Monoclinic La4AgAuPb4 from first principles

This crystal was built from La2AgSi2 (C2/m) by replacing 50% of the Ag by Au in an ordered pattern, then replacing Si by Pb.

How was it computed?
The geometry is from PBEsol (VASP, 500 eV cutoff) under symmetry constraints. Single-point runs followed with r2SCAN (VASP). Values from the machine-learned potential PET-OMAD-S follow a separate relaxation.

Computing times, on virtual CPUs of a shared Intel Xeon server
Method | k-points | One run
PBEsol (VASP) | 8×8×3 | 3.2 min on 12 CPUs
r2SCAN (VASP) | 8×8×3 | 9.5 min on 16 CPUs
PET-OMAD-S | n/a | under 1 s on 1 CPU
One run is the wall time to compute the 10-atom cell from scratch, at fixed geometry with those k-points, plus any analysis of its bands, orbitals and charges, which differs between methods.

The density of states is a broadened average over interpolated bands, and can be 20% or more from the value at the Fermi level itself.

Where are the atoms?
The crystal is monoclinic, Cm (No. 8), with a = 11.757 Å, b = 4.721 Å, c = 11.494 Å, β = 116.4°. Its sites are Pb 2a (0.8471, 0, 0.9361), 2a (0.1503, 0, 0.0616), 2a (0.0420, 0, 0.3883), 2a (0.9617, 0, 0.6135); Au 2a (0.7920, 0, 0.1699); Ag 2a (0.2079, 0, 0.8348); La 2a (0.3186, 0, 0.3842), 2a (0.6818, 0, 0.6114), 2a (0.5061, 0, 0.8316), 2a (0.4924, 0, 0.1686).

What does the calculation predict?
Property | Method and value
Formation energy (eV/atom) | PBEsol gives −0.590, PET-OMAD-S gives −0.599
Volume per atom (Å³) | PBEsol gives 28.57, PET-OMAD-S gives 28.67
Bulk modulus (GPa) | PET-OMAD-S gives 57
Density of states at E_F (states/eV per atom) | PBEsol gives 0.78, r2SCAN gives 0.71

It has no band gap in PBEsol. PBEsol in the program GPAW has no result, as it didn't converge within the allowed steps.

What is known of its stability?
At 0 K, PET-OMAD-S finds no imaginary vibration in a supercell of 40 atoms.